Ba4SbBr5 (Immm)

Ba4SbBr5 was modelled from Sr4SbBr5 (C2/m) by replacing Sr by Ba.

Our DFT code relaxed the cell in r2SCAN, with our DFT code's soft PAW datasets, plane waves to 500 eV, Gaussian smearing of 0.02 eV. That geometry also served for the hybrid HSE06 (VASP). A copy was also relaxed with PBEsol (our DFT code).

Computing times, on virtual CPUs of a shared AMD EPYC server
Method | k-points | One run
r2SCAN (our DFT code) | 5×3×5 | 82 s on 1 CPU
PBEsol (our DFT code) | 5×3×5 | 54 s on 1 CPU
revM06 (VASP) | 3×2×3 | not given
HSE06 (VASP) | 3×2×3 | not given
One run is the wall time to compute the 10-atom cell from scratch, at fixed geometry with those k-points, plus any analysis of its bands, orbitals and charges, which differs between methods.

Spin-orbit coupling is left out of the properties listed below, though the crystal holds Sb. The formation energy's elemental references include the Br2 molecule.

Band gap (eV): r2SCAN gives 1.64, HSE06 gives 2.00, PBEsol gives 1.24
Formation energy (eV/atom): r2SCAN gives −2.320, PBEsol gives −2.057
Volume per atom (Å³): r2SCAN gives 42.53, PBEsol gives 40.54
Mean static permittivity: r2SCAN gives 8.9
Bulk modulus (GPa): PBEsol gives 23
Harmonic-mean electron mass (m_e): r2SCAN gives 0.470, PBEsol gives 0.428

In r2SCAN the gap is direct; the valence edge is mainly Sb p; the conduction edge is mainly Ba d. revM06 typically makes a semiconductor's gap 1.3 eV too wide. The hybrid revM06 in the program VASP disagrees on the band gap, giving 3.14 eV.

At 0 K, r2SCAN finds no imaginary vibration at the zone centre, though PBEsol finds a vibration that is very soft or unstable.

data_Ba4SbBr5
_symmetry_space_group_name_H-M 'Immm'
_symmetry_Int_Tables_number 71
_cell_length_a 5.052
_cell_length_b 9.036
_cell_length_c 18.634
_cell_angle_alpha 90
_cell_angle_beta 90
_cell_angle_gamma 90
loop_
_atom_site_label
_atom_site_fract_x
_atom_site_fract_y
_atom_site_fract_z
Br1 0 0.5 0
Br2 0 0.2595 0.3255
Ba1 0 0 0.188
Ba2 0 0.2473 0.5
Sb1 0 0 0